Relaxed structures: W3MoS3Se5

Biaxial strain was applied to W3MoS3Se5 in the (0001) plane. Positive strain is tensile. The atoms and the rest of the lattice relaxed, so that the only stress is the imposed one.

W3MoS3Se5 (P3m1), relaxed in r2SCAN+D3(BJ):
{"group": "P3m1", "cell": {"a": 3.247, "c": 25.64}, "sites": [["Mo", "1a", 0, 0, 0.8757], ["S", "1a", 0, 0, 0.0633], ["S", "1a", 0, 0, 0.6881], ["S", "1c", "2/3", "1/3", 0.3113], ["Se", "1a", 0, 0, 0.1887], ["Se", "1a", 0, 0, 0.5628], ["Se", "1c", "2/3", "1/3", 0.4367], ["Se", "1c", "2/3", "1/3", 0.8104], ["Se", "1c", "2/3", "1/3", 0.941], ["W", "1a", 0, 0, 0.3707], ["W", "1c", "2/3", "1/3", 0.1227], ["W", "1c", "2/3", "1/3", 0.6287]]}

W3MoS3Se5 (P3m1), relaxed in rVV10:
{"group": "P3m1", "cell": {"a": 3.298, "c": 25.833}, "sites": [["Mo", "1a", 0, 0, 0.8757], ["S", "1a", 0, 0, 0.0629], ["S", "1a", 0, 0, 0.6886], ["S", "1c", "2/3", "1/3", 0.3107], ["Se", "1a", 0, 0, 0.1894], ["Se", "1a", 0, 0, 0.5621], ["Se", "1c", "2/3", "1/3", 0.4372], ["Se", "1c", "2/3", "1/3", 0.8097], ["Se", "1c", "2/3", "1/3", 0.9418], ["W", "1a", 0, 0, 0.3704], ["W", "1c", "2/3", "1/3", 0.1226], ["W", "1c", "2/3", "1/3", 0.6289]]}

W3MoS3Se5 (P3m1), -2% biaxial strain in the (0001) plane, relaxed in r2SCAN+D3(BJ):
{"group": "P3m1", "cell": {"a": 3.182, "c": 25.847}, "sites": [["Mo", "1a", 0, 0, 0.8757], ["S", "1a", 0, 0, 0.063], ["S", "1a", 0, 0, 0.6885], ["S", "1c", "2/3", "1/3", 0.3109], ["Se", "1a", 0, 0, 0.1891], ["Se", "1a", 0, 0, 0.5623], ["Se", "1c", "2/3", "1/3", 0.4371], ["Se", "1c", "2/3", "1/3", 0.81], ["Se", "1c", "2/3", "1/3", 0.9414], ["W", "1a", 0, 0, 0.3707], ["W", "1c", "2/3", "1/3", 0.1227], ["W", "1c", "2/3", "1/3", 0.6287]]}

W3MoS3Se5 (P3m1), -2% biaxial strain in the (0001) plane, relaxed in rVV10:
{"group": "P3m1", "cell": {"a": 3.232, "c": 26.087}, "sites": [["Mo", "1a", 0, 0, 0.8757], ["S", "1a", 0, 0, 0.0626], ["S", "1a", 0, 0, 0.6889], ["S", "1c", "2/3", "1/3", 0.3103], ["Se", "1a", 0, 0, 0.1898], ["Se", "1a", 0, 0, 0.5617], ["Se", "1c", "2/3", "1/3", 0.4375], ["Se", "1c", "2/3", "1/3", 0.8094], ["Se", "1c", "2/3", "1/3", 0.9421], ["W", "1a", 0, 0, 0.3704], ["W", "1c", "2/3", "1/3", 0.1227], ["W", "1c", "2/3", "1/3", 0.6288]]}

W3MoS3Se5 (P3m1), -1% biaxial strain in the (0001) plane, relaxed in r2SCAN+D3(BJ):
{"group": "P3m1", "cell": {"a": 3.214, "c": 25.742}, "sites": [["Mo", "1a", 0, 0, 0.8757], ["S", "1a", 0, 0, 0.0631], ["S", "1a", 0, 0, 0.6883], ["S", "1c", "2/3", "1/3", 0.3111], ["Se", "1a", 0, 0, 0.1889], ["Se", "1a", 0, 0, 0.5625], ["Se", "1c", "2/3", "1/3", 0.4369], ["Se", "1c", "2/3", "1/3", 0.8102], ["Se", "1c", "2/3", "1/3", 0.9412], ["W", "1a", 0, 0, 0.3707], ["W", "1c", "2/3", "1/3", 0.1227], ["W", "1c", "2/3", "1/3", 0.6287]]}

W3MoS3Se5 (P3m1), -1% biaxial strain in the (0001) plane, relaxed in rVV10:
{"group": "P3m1", "cell": {"a": 3.265, "c": 25.958}, "sites": [["Mo", "1a", 0, 0, 0.8757], ["S", "1a", 0, 0, 0.0627], ["S", "1a", 0, 0, 0.6888], ["S", "1c", "2/3", "1/3", 0.3105], ["Se", "1a", 0, 0, 0.1896], ["Se", "1a", 0, 0, 0.5619], ["Se", "1c", "2/3", "1/3", 0.4374], ["Se", "1c", "2/3", "1/3", 0.8095], ["Se", "1c", "2/3", "1/3", 0.942], ["W", "1a", 0, 0, 0.3704], ["W", "1c", "2/3", "1/3", 0.1227], ["W", "1c", "2/3", "1/3", 0.6288]]}

W3MoS3Se5 (P3m1), +1% biaxial strain in the (0001) plane, relaxed in r2SCAN+D3(BJ):
{"group": "P3m1", "cell": {"a": 3.279, "c": 25.539}, "sites": [["Mo", "1a", 0, 0, 0.8757], ["S", "1a", 0, 0, 0.0635], ["S", "1a", 0, 0, 0.6879], ["S", "1c", "2/3", "1/3", 0.3115], ["Se", "1a", 0, 0, 0.1884], ["Se", "1a", 0, 0, 0.563], ["Se", "1c", "2/3", "1/3", 0.4365], ["Se", "1c", "2/3", "1/3", 0.8106], ["Se", "1c", "2/3", "1/3", 0.9408], ["W", "1a", 0, 0, 0.3707], ["W", "1c", "2/3", "1/3", 0.1226], ["W", "1c", "2/3", "1/3", 0.6287]]}

W3MoS3Se5 (P3m1), +1% biaxial strain in the (0001) plane, relaxed in rVV10:
{"group": "P3m1", "cell": {"a": 3.331, "c": 25.711}, "sites": [["Mo", "1a", 0, 0, 0.8757], ["S", "1a", 0, 0, 0.063], ["S", "1a", 0, 0, 0.6885], ["S", "1c", "2/3", "1/3", 0.3108], ["Se", "1a", 0, 0, 0.1893], ["Se", "1a", 0, 0, 0.5622], ["Se", "1c", "2/3", "1/3", 0.4371], ["Se", "1c", "2/3", "1/3", 0.8098], ["Se", "1c", "2/3", "1/3", 0.9417], ["W", "1a", 0, 0, 0.3704], ["W", "1c", "2/3", "1/3", 0.1226], ["W", "1c", "2/3", "1/3", 0.6289]]}

W3MoS3Se5 (P3m1), +2% biaxial strain in the (0001) plane, relaxed in r2SCAN+D3(BJ):
{"group": "P3m1", "cell": {"a": 3.312, "c": 25.442}, "sites": [["Mo", "1a", 0, 0, 0.8757], ["S", "1a", 0, 0, 0.0636], ["S", "1a", 0, 0, 0.6878], ["S", "1c", "2/3", "1/3", 0.3117], ["Se", "1a", 0, 0, 0.1882], ["Se", "1a", 0, 0, 0.5632], ["Se", "1c", "2/3", "1/3", 0.4363], ["Se", "1c", "2/3", "1/3", 0.8108], ["Se", "1c", "2/3", "1/3", 0.9406], ["W", "1a", 0, 0, 0.3707], ["W", "1c", "2/3", "1/3", 0.1226], ["W", "1c", "2/3", "1/3", 0.6287]]}

W3MoS3Se5 (P3m1), +2% biaxial strain in the (0001) plane, relaxed in rVV10:
{"group": "P3m1", "cell": {"a": 3.364, "c": 25.593}, "sites": [["Mo", "1a", 0, 0, 0.8757], ["S", "1a", 0, 0, 0.0631], ["S", "1a", 0, 0, 0.6883], ["S", "1c", "2/3", "1/3", 0.311], ["Se", "1a", 0, 0, 0.1891], ["Se", "1a", 0, 0, 0.5624], ["Se", "1c", "2/3", "1/3", 0.437], ["Se", "1c", "2/3", "1/3", 0.81], ["Se", "1c", "2/3", "1/3", 0.9415], ["W", "1a", 0, 0, 0.3704], ["W", "1c", "2/3", "1/3", 0.1226], ["W", "1c", "2/3", "1/3", 0.6289]]}

W3MoS3Se5 (P3m1), +2% biaxial strain in the (0001) plane, other dimensions held, relaxed in r2SCAN+D3(BJ):
{"group": "P3m1", "cell": {"a": 3.312, "c": 25.639}, "sites": [["Mo", "1a", 0, 0, 0.8757], ["S", "1a", 0, 0, 0.0641], ["S", "1a", 0, 0, 0.6874], ["S", "1c", "2/3", "1/3", 0.3121], ["Se", "1a", 0, 0, 0.1878], ["Se", "1a", 0, 0, 0.5637], ["Se", "1c", "2/3", "1/3", 0.4359], ["Se", "1c", "2/3", "1/3", 0.8112], ["Se", "1c", "2/3", "1/3", 0.9402], ["W", "1a", 0, 0, 0.3707], ["W", "1c", "2/3", "1/3", 0.1226], ["W", "1c", "2/3", "1/3", 0.6288]]}

W3MoS3Se5 (P3m1), +2% biaxial strain in the (0001) plane, other dimensions held, relaxed in rVV10:
{"group": "P3m1", "cell": {"a": 3.364, "c": 25.833}, "sites": [["Mo", "1a", 0, 0, 0.8757], ["S", "1a", 0, 0, 0.0636], ["S", "1a", 0, 0, 0.6879], ["S", "1c", "2/3", "1/3", 0.3115], ["Se", "1a", 0, 0, 0.1886], ["Se", "1a", 0, 0, 0.563], ["Se", "1c", "2/3", "1/3", 0.4364], ["Se", "1c", "2/3", "1/3", 0.8105], ["Se", "1c", "2/3", "1/3", 0.941], ["W", "1a", 0, 0, 0.3704], ["W", "1c", "2/3", "1/3", 0.1226], ["W", "1c", "2/3", "1/3", 0.6289]]}
